Computed properties of Au4In (P-6m2)

This crystal was derived from Ag4In (P-6m2; itself made from Ag by substitution) by replacing Ag by Au.

Method
Structure relaxed by PBEsol in a DFT program. Relaxed separately: the machine-learned potential PET-OMat-S.

Computing times, on virtual CPUs of a shared Intel Xeon (Granite Rapids) server
Method | k-points | One run
PBEsol | 12×12×2 | 2.8 min on 1 CPU
r2SCAN+rVV10 | 12×12×2 | 2 min on 4 CPUs
PET-OMat-S | n/a | under 1 s on 1 CPU
One run is the wall time to compute the 10-atom cell from scratch, at fixed geometry with those k-points, plus any analysis of its bands, orbitals and charges, which differs between methods.

The density of states is a broadened average over interpolated bands, and can be 20% or more from the value at the Fermi level itself.

Structure
data_Au4In
_symmetry_space_group_name_H-M 'P-6m2'
_symmetry_Int_Tables_number 187
_cell_length_a 3.007
_cell_length_b 3.007
_cell_length_c 23.039
_cell_angle_alpha 90
_cell_angle_beta 90
_cell_angle_gamma 120
loop_
_atom_site_label
_atom_site_fract_x
_atom_site_fract_y
_atom_site_fract_z
Au1 0.3333 0.6667 0.4021
Au2 0.6667 0.3333 0.3041
Au3 0.3333 0.6667 0.2051
Au4 0.3333 0.6667 0
Au5 0.6667 0.3333 0.5
In1 0.6667 0.3333 0.1038

Stability
At 0 K, PBEsol finds no imaginary vibration at the zone centre, though PET-OMat-S finds almost no stiffness against one strain. In PBEsol it is unstable against its elements.

Properties
Property | PBEsol | PET-OMat-S
Formation energy (eV/atom) | 0.024 | 0.004
Volume per atom (Å³) | 18.04 | 19.38
Density of states at E_F (states/eV per atom) | 0.29 | n/a
Highest phonon at Γ (cm⁻¹) | 156 | 147

It has no band gap in PBEsol.